Trigonal Sn5SiGe6 from first principles

Sn5SiGe6 was built from SiGe (P63mc) by replacing 83.3% of the Si by Sn in an ordered pattern.

The geometry is from PBE (420 eV cutoff) under symmetry constraints. Values from the machine-learned potential PET-MAD-S 1.6 and r2SCAN follow a separate relaxation.

Computing times, on virtual CPUs of a shared Intel Xeon (Granite Rapids) server
Method | k-points | One run
PBE | 4×5×5 | 3.7 min on 1 CPU
r2SCAN | 4×5×5 | 1.9 min on 1 CPU
PET-MAD-S 1.6 | n/a | under 1 s on 1 CPU
One run is the wall time to compute the 12-atom cell from scratch, at fixed geometry with those k-points, plus any analysis of its bands, orbitals and charges, which differs between methods.

Method | Formation energy (eV/atom) | Volume per atom (Å³) | Bulk modulus (GPa)
PBE | 0.053 | 28.41 | 49
PET-MAD-S 1.6 | 0.044 | 27.53 | 54
r2SCAN | 0.053 | 27.32 | n/a

It has no band gap in PBE.

At 0 K, PBE finds no imaginary vibration at the zone centre. In PBE it is unstable against its elements.

{"space_group": "P31m (No. 157)", "abc_angstrom": [7.456, 7.456, 7.081], "angles": [90, 90, 120], "sites": [["Si", "1a", 0, 0, 0.8769], ["Sn", "2b", 0.3333, 0.6667, 0.8742], ["Sn", "3c", 0, 0.6748, 0.3747], ["Ge", "1a", 0, 0, 0.5303], ["Ge", "2b", 0.3333, 0.6667, 0.4946], ["Ge", "3c", 0, 0.6908, 0.9937]]}

Si has 4 Ge at 2.45 Å; Sn has 4 Ge at 2.66 to 2.72 Å.